Relaxed structures: Sn5Ge2Si3

In Sn5Ge2Si3, every Ge atom was replaced by C or Pb. Each began in the structure of Sn5Ge2Si3, and the atoms and the lattice relaxed within its symmetry.

Sn5Ge2Si3 (R3m), relaxed in LDA (CP2K):
{"group": "R3m", "cell": {"a": 4.196, "c": 52.033}, "sites": [["Ge", "3a", 0, 0, 0.302], ["Ge", "3a", 0, 0, 0.6492], ["Si", "3a", 0, 0, 0.0491], ["Si", "3a", 0, 0, 0.5023], ["Si", "3a", 0, 0, 0.8477], ["Sn", "3a", 0, 0, 0.0981], ["Sn", "3a", 0, 0, 0.252], ["Sn", "3a", 0, 0, 0.4532], ["Sn", "3a", 0, 0, 0.6994], ["Sn", "3a", 0, 0, 0.8969]]}

Sn5C2Si3 (R3m), unstable to distortion according to a learned potential, relaxed in PBEsol (our DFT code):
{"group": "R3m", "cell": {"a": 3.677, "c": 56.909}, "sites": [["C", "3a", 0, 0, 0.378], ["C", "3a", 0, 0, 0.6717], ["Si", "3a", 0, 0, 0.1472], ["Si", "3a", 0, 0, 0.4953], ["Si", "3a", 0, 0, 0.9568], ["Sn", "3a", 0, 0, 0.1006], ["Sn", "3a", 0, 0, 0.334], ["Sn", "3a", 0, 0, 0.5419], ["Sn", "3a", 0, 0, 0.7138], ["Sn", "3a", 0, 0, 0.9107]]}

Sn5C2Si3 (R3m), unstable to distortion according to a learned potential, relaxed in r2SCAN (our DFT code):
{"group": "R3m", "cell": {"a": 3.704, "c": 58.581}, "sites": [["C", "3a", 0, 0, 0.3286], ["C", "3a", 0, 0, 0.6225], ["Si", "3a", 0, 0, 0.0468], ["Si", "3a", 0, 0, 0.5036], ["Si", "3a", 0, 0, 0.8509], ["Sn", "3a", 0, 0, 0.0914], ["Sn", "3a", 0, 0, 0.2875], ["Sn", "3a", 0, 0, 0.4583], ["Sn", "3a", 0, 0, 0.6641], ["Sn", "3a", 0, 0, 0.8963]]}

Sn5C2Si3 (R3m), unstable to distortion according to a learned potential, relaxed in HSE06 (our DFT code):
{"group": "R3m", "cell": {"a": 3.683, "c": 58.618}, "sites": [["C", "3a", 0, 0, 0.3777], ["C", "3a", 0, 0, 0.671], ["Si", "3a", 0, 0, 0.1489], ["Si", "3a", 0, 0, 0.4964], ["Si", "3a", 0, 0, 0.9534], ["Sn", "3a", 0, 0, 0.1037], ["Sn", "3a", 0, 0, 0.3363], ["Sn", "3a", 0, 0, 0.5416], ["Sn", "3a", 0, 0, 0.7123], ["Sn", "3a", 0, 0, 0.9087]]}

Sn5Pb2Si3 (R3m), unstable to distortion according to a learned potential, relaxed in r2SCAN (our DFT code):
{"group": "R3m", "cell": {"a": 4.14, "c": 62.671}, "sites": [["Pb", "3a", 0, 0, 0.2902], ["Pb", "3a", 0, 0, 0.6639], ["Si", "3a", 0, 0, 0.0606], ["Si", "3a", 0, 0, 0.498], ["Si", "3a", 0, 0, 0.8424], ["Sn", "3a", 0, 0, 0.1016], ["Sn", "3a", 0, 0, 0.2409], ["Sn", "3a", 0, 0, 0.4565], ["Sn", "3a", 0, 0, 0.712], ["Sn", "3a", 0, 0, 0.8839]]}

Sn5Pb2Si3 (R3m), unstable to distortion according to a learned potential, relaxed in HSE06 (our DFT code):
{"group": "R3m", "cell": {"a": 4.124, "c": 62.922}, "sites": [["Pb", "3a", 0, 0, 0.2896], ["Pb", "3a", 0, 0, 0.6646], ["Si", "3a", 0, 0, 0.0609], ["Si", "3a", 0, 0, 0.4978], ["Si", "3a", 0, 0, 0.8422], ["Sn", "3a", 0, 0, 0.1017], ["Sn", "3a", 0, 0, 0.2406], ["Sn", "3a", 0, 0, 0.4566], ["Sn", "3a", 0, 0, 0.7124], ["Sn", "3a", 0, 0, 0.8835]]}

Sn5Pb2Si3 (R3m), held on the lattice of Sn5Ge2Si3, relaxed in PBEsol (our DFT code):
{"group": "R3m", "cell": {"a": 4.24, "c": 53.165}, "sites": [["Pb", "3a", 0, 0, 0.296], ["Pb", "3a", 0, 0, 0.6551], ["Si", "3a", 0, 0, 0.0543], ["Si", "3a", 0, 0, 0.5024], ["Si", "3a", 0, 0, 0.8434], ["Sn", "3a", 0, 0, 0.1014], ["Sn", "3a", 0, 0, 0.2443], ["Sn", "3a", 0, 0, 0.4551], ["Sn", "3a", 0, 0, 0.7073], ["Sn", "3a", 0, 0, 0.8907]]}

Sn5Pb2Si3 (R3m), held on the lattice of Sn5Ge2Si3, relaxed in r2SCAN (our DFT code):
{"group": "R3m", "cell": {"a": 4.269, "c": 53.112}, "sites": [["Pb", "3a", 0, 0, 0.2963], ["Pb", "3a", 0, 0, 0.6549], ["Si", "3a", 0, 0, 0.0542], ["Si", "3a", 0, 0, 0.5018], ["Si", "3a", 0, 0, 0.8439], ["Sn", "3a", 0, 0, 0.1014], ["Sn", "3a", 0, 0, 0.2444], ["Sn", "3a", 0, 0, 0.4545], ["Sn", "3a", 0, 0, 0.7073], ["Sn", "3a", 0, 0, 0.8913]]}

Sn5Pb2Si3 (R3m), held on the lattice of Sn5Ge2Si3, relaxed in HSE06 (our DFT code):
{"group": "R3m", "cell": {"a": 4.268, "c": 52.959}, "sites": [["Pb", "3a", 0, 0, 0.2963], ["Pb", "3a", 0, 0, 0.6548], ["Si", "3a", 0, 0, 0.0541], ["Si", "3a", 0, 0, 0.5018], ["Si", "3a", 0, 0, 0.8439], ["Sn", "3a", 0, 0, 0.1014], ["Sn", "3a", 0, 0, 0.2445], ["Sn", "3a", 0, 0, 0.4544], ["Sn", "3a", 0, 0, 0.7072], ["Sn", "3a", 0, 0, 0.8915]]}

Sn5Pb2Si3 (R3m), held on the lattice of Sn5Ge2Si3, relaxed in LDA (CP2K):
{"group": "R3m", "cell": {"a": 4.196, "c": 52.036}, "sites": [["Pb", "3a", 0, 0, 0.3461], ["Pb", "3a", 0, 0, 0.703], ["Si", "3a", 0, 0, 0.1556], ["Si", "3a", 0, 0, 0.498], ["Si", "3a", 0, 0, 0.9463], ["Sn", "3a", 0, 0, 0.1077], ["Sn", "3a", 0, 0, 0.2939], ["Sn", "3a", 0, 0, 0.5458], ["Sn", "3a", 0, 0, 0.7548], ["Sn", "3a", 0, 0, 0.8986]]}
